Relaxed structures: Ti2W

Films of Ti2W with (010) faces were cut to different thicknesses. Each has the bulk's composition, and bare surfaces. Indices refer to the conventional cell of the ordered crystal (P21/m). On the cubic axes of the simpler crystal in which Ti and W aren't told apart, (010) is of the type {110}. The in-plane lattice was held at the bulk's, and all atoms relaxed.

Ti2W (P21/m), relaxed in r2SCAN:
{"group": "P2_1/m", "cell": {"a": 2.783, "b": 4.504, "c": 7.949, "beta": 94.78}, "sites": [["Ti", "2e", 0.077, 0.25, 0.2403], ["Ti", "2e", 0.2993, 0.25, 0.5961], ["W", "2e", 0.3663, 0.75, 0.0777]]}

Ti2W (P21/m), relaxed in PBEsol:
{"group": "P2_1/m", "cell": {"a": 2.753, "b": 4.464, "c": 7.89, "beta": 94.65}, "sites": [["Ti", "2e", 0.0739, 0.25, 0.2415], ["Ti", "2e", 0.299, 0.25, 0.5952], ["W", "2e", 0.3626, 0.75, 0.0785]]}

The (010) surface of Ti2W (P21/m), 4.5 Å film, relaxed in r2SCAN:
6
Lattice="7.9474 -0.0098 0 -0.2284 2.7736 0 0 0 15.232" pbc="T T F"
Ti 1.826 0.228 6.544
W 7.153 1.724 6.619
Ti 4.663 0.837 6.706
Ti 3.056 1.926 8.526
W 0.566 1.04 8.613
Ti 5.893 2.536 8.688

The (010) surface of Ti2W (P21/m), 4.5 Å film, relaxed in PBEsol:
6
Lattice="7.8902 0 0 -0.2233 2.7436 0 0 0 15.232" pbc="T T F"
Ti 1.821 0.174 6.537
W 7.097 1.747 6.618
Ti 4.64 0.852 6.707
Ti 3.027 1.891 8.525
W 0.57 0.997 8.614
Ti 5.846 2.57 8.695

The (010) surface of Ti2W (P21/m), 6.7 Å film, relaxed in r2SCAN:
9
Lattice="7.9474 -0.0098 0 -0.2284 2.7736 0 0 0 17.4639" pbc="T T F"
Ti 1.812 0.116 6.544
Ti 4.719 0.896 6.619
W 7.19 1.773 6.581
W 0.54 0.994 8.732
Ti 3.084 1.911 8.732
Ti 5.834 2.603 8.732
Ti 4.719 0.896 10.845
Ti 1.812 0.116 10.92
W 7.19 1.773 10.883

The (010) surface of Ti2W (P21/m), 6.7 Å film, relaxed in PBEsol:
9
Lattice="7.8902 0 0 -0.2233 2.7436 0 0 0 17.4639" pbc="T T F"
Ti 1.81 0.117 6.561
Ti 4.683 0.882 6.627
W 7.132 1.774 6.594
W 0.542 0.977 8.732
Ti 3.073 1.883 8.732
Ti 5.782 2.597 8.732
Ti 4.683 0.882 10.837
Ti 1.81 0.117 10.903
W 7.132 1.774 10.87

The (010) surface of Ti2W (P21/m), 8.9 Å film, relaxed in r2SCAN:
12
Lattice="7.9474 -0.0098 0 -0.2284 2.7736 0 0 0 19.6959" pbc="T T F"
Ti 1.742 0.151 6.536
Ti 4.688 0.883 6.579
W 7.129 1.755 6.625
Ti 3.057 1.932 8.52
W 0.515 1.001 8.729
Ti 5.755 2.579 8.75
Ti 1.964 0.185 10.946
W 7.204 1.763 10.967
Ti 4.662 0.832 11.175
W 0.59 1.008 13.071
Ti 3.031 1.881 13.117
Ti 5.977 2.613 13.16

The (010) surface of Ti2W (P21/m), 8.9 Å film, relaxed in PBEsol:
12
Lattice="7.8902 0 0 -0.2233 2.7436 0 0 0 19.6959" pbc="T T F"
Ti 1.74 0.144 6.552
Ti 4.649 0.877 6.605
W 7.071 1.766 6.644
Ti 3.041 1.916 8.543
W 0.519 0.985 8.735
Ti 5.717 2.571 8.761
Ti 1.95 0.172 10.935
W 7.148 1.758 10.961
Ti 4.626 0.828 11.153
W 0.596 0.978 13.052
Ti 3.018 1.867 13.091
Ti 5.927 2.6 13.144

The (010) surface of Ti2W (P21/m), 11.2 Å film, relaxed in r2SCAN:
15
Lattice="7.9474 -0.0098 0 -0.2284 2.7736 0 0 0 21.9279" pbc="T T F"
Ti 1.775 0.141 6.532
Ti 4.736 0.882 6.573
W 7.179 1.765 6.614
Ti 3.083 1.931 8.551
Ti 5.81 2.58 8.735
W 0.548 0.999 8.75
Ti 1.934 0.201 10.964
Ti 4.665 0.817 10.964
W 7.195 1.755 10.964
W 0.548 0.999 13.178
Ti 5.81 2.58 13.193
Ti 3.083 1.931 13.377
W 7.179 1.765 15.314
Ti 1.775 0.141 15.396
Ti 4.736 0.882 15.355

The (010) surface of Ti2W (P21/m), 11.2 Å film, relaxed in PBEsol:
15
Lattice="7.8902 0 0 -0.2233 2.7436 0 0 0 21.9279" pbc="T T F"
Ti 1.776 0.136 6.564
Ti 4.695 0.873 6.607
W 7.121 1.767 6.644
Ti 3.067 1.906 8.58
W 0.551 0.981 8.767
Ti 5.765 2.572 8.753
Ti 1.93 0.216 10.964
Ti 4.63 0.791 10.964
W 7.14 1.755 10.964
W 0.551 0.981 13.161
Ti 5.765 2.572 13.175
Ti 3.067 1.906 13.348
Ti 4.695 0.873 15.321
W 7.121 1.767 15.284
Ti 1.776 0.136 15.364
